Crystal record: HfZr2Zn (Fm-3m)

This crystal was built from HfZr2Ga (Fm-3m; itself made from Zr2TiAl by substitution) by replacing Ga by Zn.

PBE: plane-wave DFT (VASP), gave the structure
PET-OMat-S: machine-learned potential, relaxed for itself

Computing times, on virtual CPUs of a shared server
Method | k-points | One run
PBE (VASP) | 9×9×9 | 32 s on 1 CPU
PET-OMat-S | n/a | under 1 s on 1 CPU
One run is the wall time to compute the 4-atom cell from scratch, at fixed geometry with those k-points, plus any analysis of its bands, orbitals and charges, which differs between methods.

A machine-learned potential finds that this structure, once disturbed, distorts and gains at least 141 meV per atom. The density of states is a broadened average over interpolated bands, and can be 20% or more from the value at the Fermi level itself. The Fermi velocity is from interpolated bands, which at times puts it 10 to 20% too low.

Property | Method and value
Formation energy (eV/atom) | PBE gives 0.044, PET-OMat-S gives 0.038
Volume per atom (Å³) | PBE gives 20.42, PET-OMat-S gives 20.46
Density of states at E_F (states/eV per atom) | PBE gives 1.22
Highest phonon at Γ (cm⁻¹) | PBE gives 161, PET-OMat-S gives 160
Mean Fermi velocity (10⁵ m/s) | PBE gives 2.9

It has no band gap in PBE, and the states at the Fermi level are mainly Zr d and Hf d.

At 0 K, PBE finds no imaginary vibration at the zone centre, though PET-OMat-S finds almost no stiffness against one strain. In PBE it is unstable against its elements.

The crystal is cubic (Fm-3m). Its primitive cell in POSCAR format:
HfZr2Zn
1.0
0 3.4438 3.4438
3.4438 0 3.4438
3.4438 3.4438 0
Zn Zr Hf
1 2 1
Direct
0 0 0
0.75 0.75 0.75
0.25 0.25 0.25
0.5 0.5 0.5